Relaxed structures: Fe7Pt2Ni5

In Fe7Pt2Ni5, every Ni atom was replaced by Mn, Co or Pd. Each began in the structure of Fe7Pt2Ni5, and the atoms and the lattice relaxed within its symmetry.

Fe7Pt2Pd5 (P4/mmm), held on the lattice of Fe7Pt2Ni5, spin-polarized, relaxed in PBEsol (GPAW):
{"group": "P4/mmm", "cell": {"a": 2.568, "c": 24.841}, "sites": [["Fe", "1b", 0, 0, 0.5], ["Fe", "2g", 0, 0, 0.071], ["Fe", "2g", 0, 0, 0.2131], ["Fe", "2g", 0, 0, 0.358], ["Pd", "1c", 0.5, 0.5, 0], ["Pd", "2h", 0.5, 0.5, 0.142], ["Pd", "2h", 0.5, 0.5, 0.429], ["Pt", "2h", 0.5, 0.5, 0.2855]]}
